V6Pb2O (P-3m1)

This crystal was modelled from Ti6Pb2O (P-3m1) by replacing Ti by V.

How was it computed?
VASP relaxed the cell in PBEsol, with PBE PAW potentials (O, V_sv, Pb_d), a 520 eV cutoff, Gaussian smearing of 0.1 eV. That geometry also served for r2SCAN (VASP). A copy was also relaxed with the machine-learned potential PET-MAD-S 1.6.

Computing times, on virtual CPUs of a shared AMD EPYC server
Method | k-points | One run
PBEsol (VASP) | 6×6×6 | not given
r2SCAN (VASP) | 6×6×6 | not given
PET-MAD-S 1.6 | n/a | under 1 s on 1 CPU
PBEsol+DMFT (w2dynamics) | 10×8×8 | 8.4 min on 8 CPUs
One run is the wall time to compute the 9-atom cell from scratch, at fixed geometry with those k-points, plus any analysis of its bands, orbitals and charges, which differs between methods. DMFT's k-points and times are for primitive cells, which can have fewer atoms, and one run covers its bands and all the iterations of its loop.

The density of states is a broadened average over interpolated bands, and can be 20% or more from the value at the Fermi level itself.

What does the calculation predict?
Property | Method and value
Formation energy (eV/atom) | PBEsol gives −0.320
Volume per atom (Å³) | PBEsol gives 14.26, PET-MAD-S 1.6 gives 14.60
Bulk modulus (GPa) | PET-MAD-S 1.6 gives 133
Density of states at E_F (states/eV per atom) | PBEsol gives 0.66, r2SCAN gives 0.60

It has no band gap in PBEsol, and the states at the Fermi level are mainly V d. Dynamical mean-field theory (PBEsol+DMFT in w2dynamics; U = 5.8 eV and J = 0.64 eV on V d; a static U of 8 eV on O p) describes the paramagnet at 600 K. Such results depend on U and J, and some true Mott insulators stay metals. The paramagnet is a Fermi liquid. It has a mass enhancement of 1.4 and no large unscreened d moment.

What is known of its stability?
At 0 K, PET-MAD-S 1.6 finds no imaginary vibration in a supercell of 72 atoms.

Where are the atoms?
data_V6Pb2O
_symmetry_space_group_name_H-M 'P-3m1'
_symmetry_Int_Tables_number 164
_cell_length_a 5.772
_cell_length_b 5.772
_cell_length_c 4.449
_cell_angle_alpha 90
_cell_angle_beta 90
_cell_angle_gamma 120
loop_
_atom_site_label
_atom_site_fract_x
_atom_site_fract_y
_atom_site_fract_z
O1 0 0 0
V1 0.312 0.156 0.2754
Pb1 0.3333 0.6667 0.2287